Computed properties of Cu2InGaTe2Se2 (P1)

This crystal was modelled from Cu2InBSe4 (I-4) by replacing 50% of the Se by Te in an ordered pattern, then replacing B by Ga.

Method
Structure relaxed by HSE06 in our DFT code. Relaxed separately: r2SCAN (our DFT code) and the machine-learned potential PET-OMAD-S.

Computing times, on virtual CPUs of a shared AMD EPYC server
Method | k-points | One run
HSE06 (our DFT code) | 3×3×3 | 2.5 min on 1 CPU
r2SCAN (our DFT code) | 5×5×6 | 3.1 min on 1 CPU
r2SCAN+D4 (our DFT code) | 5×5×6 | 1.7 min on 8 CPUs
HISS (our DFT code) | 3×3×3 | 2.5 min on 1 CPU
PET-OMAD-S | n/a | under 1 s on 1 CPU
One run is the wall time to compute the 8-atom cell from scratch, at fixed geometry with those k-points, plus any analysis of its bands, orbitals and charges, which differs between methods. Semilocal runs correct the energies, forces and stresses of HSE06 (our DFT code) and HISS (our DFT code) for a coarse k-mesh, and a single run's time leaves them out.

Spin-orbit coupling is left out of the properties listed below, though the crystal holds Te. The HSE06 k-mesh is coarse, which can put its gap about 0.05 eV off.

Structure
{"space_group": "P1 (No. 1)", "abc_angstrom": [5.946, 5.948, 7.234], "angles": [65.95, 66.24, 90], "sites": [["Ga", "1a", 0.7525, 0.2708, 0.5002], ["Cu", "1a", 0.9744, 0.0004, 0.9996], ["Cu", "1a", 0.2529, 0.7267, 0.4998], ["Se", "1a", 0.8927, 0.3701, 0.7387], ["Te", "1a", 0.1086, 0.105, 0.2589], ["Te", "1a", 0.364, 0.8948, 0.7404], ["Se", "1a", 0.6338, 0.6316, 0.2621], ["In", "1a", 0.5211, 0.5005, 0.0004]]}

Stability
At 0 K, HSE06 finds no imaginary vibration at the zone centre.

Properties
Property | HSE06 | r2SCAN | PET-OMAD-S
Band gap (eV) | 1.11 | 0.43 | n/a
Formation energy (eV/atom) | −0.508 | −0.445 | −0.312
Volume per atom (Å³) | 26.21 | 25.88 | 25.40
Bulk modulus (GPa) | n/a | n/a | 56
Harmonic-mean electron mass (m_e) | n/a | 0.057 | n/a

In HSE06 the gap is direct. The hybrid HISS in our DFT code disagrees on the band gap, giving 1.61 eV. Local-orbital LDA in the program CP2K disagrees on the band gap, giving 0.04 eV.